Computed properties of TaZrV2Si4 (Pmm2)

TaZrV2Si4 was built from HfZrTi2Si4 (Pmm2; itself made from TiSi by substitution) by replacing Ti by V, then replacing Hf by Ta.

The geometry is from r2SCAN (VASP, 500 eV cutoff) under symmetry constraints. Single-point runs followed with TPSS (VASP). Values from PBEsol (VASP) and the machine-learned potential PET-OMat-S follow a separate relaxation.

Computing times, on virtual CPUs of a shared server
Method | k-points | One run
r2SCAN (VASP) | 10×5×7 | not given
r2SCAN (GPAW) | 10×5×7 | 4.2 min on 4 CPUs
PBEsol (VASP) | 10×5×7 | not given
TPSS (VASP) | 10×5×7 | not given
PET-OMat-S | n/a | under 1 s on 1 CPU
One run is the wall time to compute the 8-atom cell from scratch, at fixed geometry with those k-points, plus any analysis of its bands, orbitals and charges, which differs between methods.

A machine-learned potential finds that this structure, once disturbed, distorts and gains at least 132 meV per atom. The density of states is a broadened average over interpolated bands, and can be 20% or more from the value at the Fermi level itself.

The crystal is orthorhombic (Pmm2). Its primitive cell in JSON:
{"lattice_angstrom": [[3.5423, 0.0, 0.0], [0.0, 7.2079, 0.0], [0.0, 0.0, 4.7211]], "species": ["Si", "Si", "Si", "Si", "V", "V", "Zr", "Ta"], "fractional": [[0.0, 0.7549, 0.6146], [0.0, 0.2451, 0.6146], [0.5, 0.2674, 0.9821], [0.5, 0.7326, 0.9821], [0.0, 0.5, 0.9977], [0.5, 0.0, 0.6136], [0.0, 0.0, 0.122], [0.5, 0.5, 0.4792]]}

At 0 K, PET-OMat-S finds it unstable against strain.

Property | Method and value
Formation energy (eV/atom) | r2SCAN gives −0.311, PBEsol gives −0.375, PET-OMat-S gives −0.326
Volume per atom (Å³) | r2SCAN gives 15.07, PBEsol gives 14.79, PET-OMat-S gives 15.22
Density of states at E_F (states/eV per atom) | r2SCAN gives 0.60, PBEsol gives 0.69, TPSS gives 0.67

It has no band gap in r2SCAN.